Relaxed structures: RhAu3Cu4

Films of RhAu3Cu4 with (100) faces were cut to different thicknesses. Each has the bulk's composition, and bare surfaces. Indices refer to the conventional cell of the ordered crystal (I4/mmm). On the tetragonal axes of the simpler crystal in which Rh and Au aren't told apart, (100) is of the type {110}. The in-plane lattice was held at the bulk's, and all atoms relaxed.

RhAu3Cu4 (started in C2/m), relaxed in PBEsol (doubtful: it relaxed to a cell whose proportions differ from the given one's by over 8%):
{"group": "I4/mmm", "cell": {"a": 3.986, "c": 13.843}, "sites": [["Au", "2b", 0, 0, 0.5], ["Au", "4e", 0, 0, 0.248], ["Cu", "8g", 0, 0.5, 0.1218], ["Rh", "2a", 0, 0, 0]]}

The (100) surface of RhAu3Cu4 (C2/m), 4.0 Å film, relaxed in r2SCAN:
16
Lattice="13.8228 -0.0012 0 -0.0015 4.0276 0 0 0 15.0037" pbc="T T F"
Au 0 2.013 6.148
Cu 1.809 4.026 6.365
Cu 12.011 4.025 6.365
Au 3.665 2.012 6.457
Au 10.157 2.012 6.455
Cu 5.297 4.026 6.817
Cu 8.526 4.026 6.818
Rh 6.912 2.012 6.928
Rh -0.001 4.026 8.076
Cu 1.614 2.013 8.187
Cu 12.208 2.011 8.186
Au 3.246 4.026 8.547
Au 10.576 4.025 8.549
Cu 5.102 2.012 8.639
Cu 8.723 2.012 8.638
Au 6.911 4.026 8.855

The (100) surface of RhAu3Cu4 (C2/m), 4.0 Å film, relaxed in PBEsol:
16
Lattice="13.8427 -0.0001 0 -0.0012 3.9858 0 0 0 15.0037" pbc="T T F"
Au 0 1.992 6.177
Cu 1.807 3.985 6.376
Cu 12.034 3.985 6.376
Au 3.643 1.992 6.481
Au 10.2 1.992 6.48
Cu 5.301 3.985 6.806
Cu 8.542 3.985 6.806
Rh 6.922 1.992 6.922
Rh -0.001 3.985 8.082
Cu 1.62 1.992 8.198
Cu 12.222 1.992 8.197
Au 3.278 3.985 8.523
Au 10.564 3.984 8.524
Cu 5.114 1.992 8.628
Cu 8.73 1.992 8.627
Au 6.921 3.985 8.827

The (100) surface of RhAu3Cu4 (C2/m), 6.0 Å film, relaxed in r2SCAN:
24
Lattice="13.8228 -0.0012 0 -0.0015 4.0276 0 0 0 17.0068" pbc="T T F"
Au 3.625 2.011 6.449
Au 10.199 2.012 6.449
Cu 5.316 4.025 6.44
Cu 8.506 4.025 6.44
Rh 6.912 2.012 6.525
Au 0 2.012 6.58
Cu 1.757 4.026 6.646
Cu 12.065 4.025 6.646
Cu 1.796 2.012 8.503
Cu 5.288 2.011 8.503
Cu 8.535 2.012 8.503
Cu 12.028 2.011 8.503
Rh 0 4.026 8.503
Au 3.564 4.025 8.503
Au 6.911 4.025 8.503
Au 10.258 4.026 8.503
Au 0 2.012 10.427
Cu 1.757 4.026 10.361
Cu 12.065 4.025 10.361
Rh 6.912 2.012 10.482
Au 3.625 2.011 10.558
Au 10.199 2.012 10.558
Cu 5.316 4.025 10.567
Cu 8.506 4.025 10.567

The (100) surface of RhAu3Cu4 (C2/m), 6.0 Å film, relaxed in PBEsol:
24
Lattice="13.8427 -0.0001 0 -0.0012 3.9858 0 0 0 17.0068" pbc="T T F"
Au 3.597 1.991 6.478
Au 10.247 1.991 6.478
Cu 5.303 3.984 6.471
Cu 8.54 3.984 6.471
Au 0.001 1.991 6.592
Rh 6.922 1.991 6.554
Cu 1.755 3.984 6.656
Cu 12.088 3.984 6.656
Cu 1.788 1.991 8.503
Cu 5.28 1.991 8.504
Cu 8.564 1.991 8.503
Cu 12.056 1.991 8.503
Rh 0 3.984 8.503
Au 3.564 3.984 8.504
Au 6.921 3.984 8.503
Au 10.279 3.984 8.503
Au 0 1.991 10.414
Cu 1.755 3.984 10.351
Cu 12.087 3.984 10.351
Au 3.597 1.991 10.529
Rh 6.922 1.991 10.453
Au 10.247 1.991 10.529
Cu 5.303 3.984 10.536
Cu 8.54 3.984 10.536

The (100) surface of RhAu3Cu4 (C2/m), 8.0 Å film, relaxed in r2SCAN:
32
Lattice="13.8228 -0.0012 0 -0.0015 4.0276 0 0 0 19.0098" pbc="T T F"
Au 0.001 2.012 6.366
Au 3.746 2.011 6.465
Au 10.078 2.011 6.465
Cu 1.819 4.025 6.507
Cu 12.004 4.025 6.507
Cu 5.402 4.025 6.603
Cu 8.421 4.025 6.603
Rh 6.912 2.011 6.737
Cu 1.762 2.011 8.291
Cu 12.062 2.011 8.291
Rh 0 4.026 8.278
Au 3.506 4.025 8.49
Au 10.316 4.025 8.49
Cu 5.26 2.011 8.663
Cu 8.564 2.011 8.663
Au 6.911 4.025 8.762
Au 0.001 2.012 10.248
Cu 1.652 4.026 10.346
Cu 12.171 4.024 10.346
Au 3.406 2.012 10.52
Au 10.418 2.011 10.52
Rh 6.912 2.011 10.732
Cu 5.15 4.025 10.719
Cu 8.673 4.025 10.719
Rh 0 4.026 12.273
Cu 1.51 2.012 12.407
Cu 12.314 2.01 12.407
Cu 5.093 2.011 12.503
Cu 8.731 2.011 12.503
Au 3.166 4.026 12.545
Au 10.656 4.024 12.545
Au 6.911 4.025 12.643

The (100) surface of RhAu3Cu4 (C2/m), 8.0 Å film, relaxed in PBEsol:
32
Lattice="13.8427 -0.0001 0 -0.0012 3.9858 0 0 0 19.0098" pbc="T T F"
Au 0.001 1.991 6.413
Au 3.716 1.991 6.501
Au 10.128 1.991 6.501
Cu 1.815 3.984 6.542
Cu 12.029 3.984 6.542
Cu 5.388 3.984 6.625
Cu 8.455 3.984 6.624
Rh 6.922 1.991 6.757
Cu 1.761 1.991 8.325
Cu 12.084 1.991 8.325
Rh 0 3.984 8.308
Au 3.516 3.984 8.501
Au 10.328 3.984 8.501
Cu 5.26 1.991 8.662
Cu 8.585 1.991 8.662
Au 6.922 3.984 8.745
Au 0.001 1.991 10.265
Cu 1.662 3.984 10.348
Cu 12.181 3.984 10.348
Au 3.407 1.991 10.509
Au 10.437 1.991 10.509
Rh 6.922 1.991 10.702
Cu 5.162 3.984 10.685
Cu 8.682 3.984 10.685
Rh 0 3.984 12.253
Cu 1.534 1.991 12.385
Cu 12.31 1.991 12.385
Cu 5.108 1.991 12.468
Cu 8.737 1.991 12.468
Au 3.206 3.984 12.509
Au 10.637 3.983 12.509
Au 6.922 3.984 12.597

The (100) surface of RhAu3Cu4 (C2/m), 10.0 Å film, relaxed in r2SCAN:
40
Lattice="13.8228 -0.0012 0 -0.0015 4.0276 0 0 0 21.0129" pbc="T T F"
Au 3.579 2.011 6.445
Au 10.246 2.011 6.445
Au 0.001 2.011 6.493
Cu 5.285 4.025 6.51
Cu 8.539 4.025 6.51
Rh 6.912 2.011 6.578
Cu 1.715 4.025 6.559
Cu 12.108 4.024 6.559
Cu 1.708 2.011 8.456
Cu 5.233 2.011 8.5
Cu 8.592 2.011 8.5
Cu 12.116 2.01 8.456
Rh 0 4.025 8.472
Au 3.441 4.025 8.483
Au 6.912 4.025 8.537
Au 10.382 4.024 8.483
Au 0.001 2.011 10.506
Au 3.481 2.011 10.506
Rh 6.912 2.011 10.506
Au 10.344 2.011 10.506
Cu 1.678 4.025 10.506
Cu 5.207 4.025 10.506
Cu 8.617 4.024 10.506
Cu 12.145 4.024 10.506
Cu 5.233 2.011 12.513
Cu 8.592 2.011 12.513
Rh 0 4.025 12.541
Au 3.441 4.025 12.529
Au 6.912 4.025 12.475
Au 10.382 4.024 12.529
Cu 1.708 2.011 12.557
Cu 12.116 2.01 12.557
Rh 6.912 2.011 14.435
Au 0.001 2.011 14.52
Cu 1.715 4.025 14.454
Cu 5.285 4.025 14.503
Cu 8.539 4.025 14.503
Cu 12.108 4.024 14.454
Au 3.579 2.011 14.568
Au 10.246 2.011 14.568

The (100) surface of RhAu3Cu4 (C2/m), 10.0 Å film, relaxed in PBEsol:
40
Lattice="13.8427 -0.0001 0 -0.0012 3.9858 0 0 0 21.0129" pbc="T T F"
Au 0.001 1.99 6.54
Au 3.56 1.99 6.496
Au 10.285 1.991 6.496
Rh 6.923 1.99 6.624
Cu 1.719 3.984 6.6
Cu 5.28 3.983 6.555
Cu 8.564 3.983 6.555
Cu 12.125 3.983 6.6
Cu 1.713 1.99 8.483
Cu 5.233 1.99 8.523
Cu 8.612 1.991 8.523
Cu 12.132 1.99 8.483
Rh 0.001 3.983 8.496
Au 3.454 3.983 8.506
Au 10.39 3.983 8.506
Au 6.922 3.983 8.555
Au 0.001 1.99 10.506
Au 3.476 1.99 10.506
Rh 6.923 1.99 10.506
Au 10.369 1.99 10.506
Cu 1.686 3.983 10.506
Cu 5.213 3.983 10.506
Cu 8.631 3.983 10.506
Cu 12.157 3.983 10.506
Cu 1.713 1.99 12.53
Cu 5.233 1.99 12.49
Cu 8.612 1.991 12.49
Cu 12.132 1.99 12.53
Rh 0.001 3.983 12.517
Au 3.454 3.983 12.507
Au 6.922 3.983 12.458
Au 10.39 3.983 12.507
Rh 6.923 1.99 14.389
Cu 1.719 3.983 14.413
Cu 12.125 3.983 14.413
Au 0.001 1.99 14.473
Au 3.56 1.99 14.517
Au 10.285 1.991 14.517
Cu 5.28 3.983 14.458
Cu 8.564 3.983 14.458
